Relaxed structures: CdZn4S5

A uniaxial stress strained CdZn4S5 along [0001]. Positive strain is tensile. Indices refer to the conventional cell of the ordered crystal (R3m). The atoms and the rest of the lattice relaxed, so that the only stress is the imposed one.

CdZn4S5 (R3m), +0.75% uniaxial strain along [0001], relaxed in PBEsol (VASP):
{"group": "R3m", "cell": {"a": 3.834, "c": 47.95}, "sites": [["Cd", "3a", 0, 0, 0.7347], ["S", "3a", 0, 0, 0.0451], ["S", "3a", 0, 0, 0.3143], ["S", "3a", 0, 0, 0.5186], ["S", "3a", 0, 0, 0.7872], ["S", "3a", 0, 0, 0.9163], ["Zn", "3a", 0, 0, 0.2657], ["Zn", "3a", 0, 0, 0.47], ["Zn", "3a", 0, 0, 0.8679], ["Zn", "3a", 0, 0, 0.9969]]}

CdZn4S5 (R3m), +1.5% uniaxial strain along [0001], relaxed in PBEsol (VASP):
{"group": "R3m", "cell": {"a": 3.826, "c": 48.307}, "sites": [["Cd", "3a", 0, 0, 0.7348], ["S", "3a", 0, 0, 0.045], ["S", "3a", 0, 0, 0.3142], ["S", "3a", 0, 0, 0.5184], ["S", "3a", 0, 0, 0.7871], ["S", "3a", 0, 0, 0.9162], ["Zn", "3a", 0, 0, 0.2658], ["Zn", "3a", 0, 0, 0.4701], ["Zn", "3a", 0, 0, 0.868], ["Zn", "3a", 0, 0, 0.997]]}

CdZn4S5 (R3m), +2.25% uniaxial strain along [0001], relaxed in PBEsol (VASP):
{"group": "R3m", "cell": {"a": 3.819, "c": 48.664}, "sites": [["Cd", "3a", 0, 0, 0.7349], ["S", "3a", 0, 0, 0.0449], ["S", "3a", 0, 0, 0.3141], ["S", "3a", 0, 0, 0.5184], ["S", "3a", 0, 0, 0.787], ["S", "3a", 0, 0, 0.9161], ["Zn", "3a", 0, 0, 0.2659], ["Zn", "3a", 0, 0, 0.4702], ["Zn", "3a", 0, 0, 0.8681], ["Zn", "3a", 0, 0, 0.9971]]}

CdZn4S5 (R3m), +2.25% uniaxial strain along [0001], other dimensions held, relaxed in PBEsol (VASP):
{"group": "R3m", "cell": {"a": 3.842, "c": 48.664}, "sites": [["Cd", "3a", 0, 0, 0.7348], ["S", "3a", 0, 0, 0.0451], ["S", "3a", 0, 0, 0.3142], ["S", "3a", 0, 0, 0.5184], ["S", "3a", 0, 0, 0.787], ["S", "3a", 0, 0, 0.9162], ["Zn", "3a", 0, 0, 0.2659], ["Zn", "3a", 0, 0, 0.4701], ["Zn", "3a", 0, 0, 0.868], ["Zn", "3a", 0, 0, 0.997]]}
